Crystal record: Ta5Ni2 (I4/mmm)

This crystal was built from Ta5Pd2 (I4/mmm) by replacing Pd by Ni.

How was it computed?
r2SCAN: meta-GGA DFT, gave the structure
HSE06: hybrid DFT, relaxed for itself
PBEsol: plane-wave DFT, relaxed for itself
SevenNet-0: machine-learned potential, relaxed for itself

Computing times, on virtual CPUs of a shared AMD EPYC server
Method | k-points | One run
r2SCAN | 11×11×11 | 1.8 min on 1 CPU
PBEsol | 11×11×11 | 60 s on 1 CPU
r2SCAN+rVV10 | 11×11×11 | 54 s on 1 CPU
HISS | 9×9×9 | 42 s on 12 CPUs
HSE06 | 9×9×9 | 45 s on 12 CPUs
SevenNet-0 | n/a | under 1 s on 1 CPU
One run is the wall time to compute the 7-atom cell from scratch, at fixed geometry with those k-points, plus any analysis of its bands, orbitals and charges, which differs between methods.

The properties listed below are for a state with no moment on Ni. HSE06 tends to make a metal's bands too wide and its moments too large, so a GGA is often nearer to measurement. The density of states is a broadened average over interpolated bands, and can be 20% or more from the value at the Fermi level itself.

What does the calculation predict?
Property | Method and value
Formation energy (eV/atom) | r2SCAN gives −0.108, HSE06 gives −0.117, PBEsol gives −0.123, SevenNet-0 gives −0.152
Volume per atom (Å³) | r2SCAN gives 15.89, HSE06 gives 15.92, PBEsol gives 15.61, SevenNet-0 gives 16.12
Bulk modulus (GPa) | PBEsol gives 216, SevenNet-0 gives 220
Density of states at E_F (states/eV per atom) | r2SCAN gives 0.89, HSE06 gives 0.74, PBEsol gives 0.92
Shear modulus (GPa) | PBEsol gives 71, SevenNet-0 gives 35
Debye temperature from elasticity (K) | PBEsol gives 286, SevenNet-0 gives 204
Highest phonon at Γ (cm⁻¹) | r2SCAN gives 216, HSE06 gives 220, PBEsol gives 219, SevenNet-0 gives 188

It has no band gap in r2SCAN, and the states at the Fermi level are mainly Ta d. It has none in HISS or HSE06 either.

What is known of its stability?
At 0 K, r2SCAN finds no imaginary vibration at the zone centre.

Where are the atoms?
The crystal is tetragonal, I4/mmm (No. 139), with a = 3.202 Å, c = 21.693 Å. Its sites are Ni 4e (0, 0, 0.2807); Ta 2a (0, 0, 0), 4e (0, 0, 0.1601), 4e (0, 0, 0.4216).